Crystal record: Sc2TaBC (C2)

Sc2TaBC was modelled from Sc2TaC2 (C2/c) by replacing 50% of the C by B in an ordered pattern.

Method
The geometry is from r2SCAN (our DFT code, 500 eV cutoff) under symmetry constraints. Values from the hybrid HSE06 (our DFT code), PBEsol (our DFT code) and the machine-learned potential PET-OMat-S follow a separate relaxation.

Computing times, on virtual CPUs of a shared AMD EPYC server
Method | k-points | One run
r2SCAN (our DFT code) | 8×8×7 | 2.8 min on 1 CPU
PBEsol (our DFT code) | 8×8×7 | 1.9 min on 1 CPU
MS-B86bl (VASP) | 8×8×7 | not given
r2SCAN+D3(BJ)-ATM (our DFT code) | 8×8×7 | 2.2 min on 2 CPUs
HSE06 (our DFT code) | 8×8×7 | 1.9 min on 8 CPUs
HSEsol (our DFT code) | 8×8×7 | 2.1 min on 8 CPUs
PET-OMat-S | n/a | under 1 s on 1 CPU
One run is the wall time to compute the 10-atom cell from scratch, at fixed geometry with those k-points, plus any analysis of its bands, orbitals and charges, which differs between methods.

The formation energy's elemental references include diamond-cubic C. HSE06 tends to make a metal's bands too wide and its moments too large, so a GGA is often nearer to measurement. The density of states is a broadened average over interpolated bands, and can be 20% or more from the value at the Fermi level itself.

Structure
The crystal is monoclinic, C2 (No. 5), with a = 5.677 Å, b = 10.047 Å, c = 5.706 Å, β = 108.4°. Its sites are B 4c (0.228, 0.4171, 0.252); C 4c (0.268, 0.0804, 0.251); Sc 2b (0, 0.0869, 1/2), 2a (0, 0.9242, 0), 2b (0, 0.7489, 1/2), 2a (0, 0.2348, 0); Ta 2b (0, 0.4468, 1/2), 2a (0, 0.5634, 0).

Properties
Property | r2SCAN | HSE06 | PBEsol | PET-OMat-S
Formation energy (eV/atom) | −0.534 | −0.523 | −0.435 | −0.414
Volume per atom (Å³) | 15.44 | 15.37 | 15.01 | 15.51
Bulk modulus (GPa) | 124 | n/a | 126 | 114
Density of states within 0.4 eV of E_F (states/eV per atom) | 0.49 | 0.36 | 0.55 | n/a
Shear modulus (GPa) | 87 | n/a | 84 | 79
Debye temperature from elasticity (K) | 491 | n/a | 481 | 467

It has no band gap in r2SCAN, and the states at the Fermi level are mainly Sc d and Ta d. It has none in HSE06 or HSEsol either.

Stability
At 0 K, PBEsol finds no imaginary vibration at the zone centre. Its r2SCAN energy of mixing from Sc2TaC2 and Sc2TaB2 in the C2/c structure is −8 meV/atom.